Crystal record: Ba2MnVO6 (Fm-3m)

The starting structure is that of Ba2MnReO6 (Fm-3m), with Re replaced by V.

Method
VASP relaxed the atoms and the lattice in PBE+U, with PBE PAW potentials (O, V_pv, Mn_pv, Ba_sv_GW), a 520 eV cutoff, Gaussian smearing of 0.05 eV, U = 3.25 eV on V d, U = 3.9 eV on Mn d and 5×5×5 k-points along the computed cell's own vectors. r2SCAN was run once at that geometry, with no U, from the same starting spins. The spins are collinear and spin–orbit coupling is left out, so no moment has an orbital part. An atom's moment is the part within a sphere round it, so the atoms' moments needn't add up to the cell's. In a test, such moments on V to Ni lay typically 0.2 to 0.4 μB from measured ordered moments. In a test, a search of spin orders like the one below ended with antiparallel spins for three in four known antiferromagnets, and with parallel ones for seven in eight ferromagnets.

Computing times, on virtual CPUs of a shared Intel Xeon server
Method | k-points | Work | Runs | Total CPU time
PBE+U (VASP) | 5×5×5 | 1 cell of 10 atoms, relaxed | 7 | 1.8 h
r2SCAN (VASP) | 5×5×5 | 1 cell of 10 atoms, fixed geometry | 1 | 3.9 min
A total includes any relaxation, mostly from another method's geometry, and further runs for band edges, spin states, other properties or references, whose cells and meshes can differ.

A machine-learned potential finds that the relaxed structure, once disturbed, distorts and gains about 33 meV per atom or more. In a metal, r2SCAN tends to overstate moments. The PBE+U formation energy is against the pure elements, each relaxed by the same method but with no U on V or Mn. It includes the fitted corrections of Wang et al. (2021) that the Materials Project uses: −0.687 eV for each O, −1.700 eV for each V and −1.668 eV for each Mn. In a test on known compounds, such values lay typically 0.05 eV per atom from measured enthalpies, and over 0.18 in one case of ten. It doesn't show whether the crystal is stable against other compounds.

Structure
The crystal is cubic (Fm-3m). Its 10-atom cell in fractional coordinates:
a, b, c = 5.678, 5.678, 5.678 Å; α, β, γ = 60°, 60°, 60°
O 0.7402 0.2598 0.7402
O 0.2598 0.2598 0.7402
O 0.7402 0.7402 0.2598
O 0.7402 0.2598 0.2598
O 0.2598 0.7402 0.2598
O 0.2598 0.7402 0.7402
V 0.5 0.5 0.5
Mn 0 0 0
Ba 0.25 0.25 0.25
Ba 0.75 0.75 0.75

Spin moments in μB, in the same order of atoms:
PBE+U: −0.06 −0.06 −0.06 −0.06 −0.06 −0.06 0.23 4.04 0.00 0.00
r2SCAN: −0.02 −0.02 −0.02 −0.02 −0.02 −0.02 0.22 3.78 0.00 0.00

Results
Property | Method and value
Net spin moment of the 10-atom cell | PBE+U gives 4.00 μB, r2SCAN gives 3.99 μB
Formation energy | PBE+U gives −2.685 eV/atom
Volume | PBE+U gives 12.95 Å³ per atom

In PBE+U the state given has parallel spins, and no gap or one of under 0.1 eV. Its spins started with sizes of 3 μB on V and 5 μB on Mn. The crystal was first relaxed from a start with parallel spins, and two other patterns of signs were then tried at that geometry. The first state is the one given. The nearest other had antiparallel spins that cancel, and lay 5 meV per atom of Mn above it. So small a difference leaves the true order open. The relaxation kept the symmetry of the atoms and their starting spins. Any distortions of under 0.02 Å were then averaged out.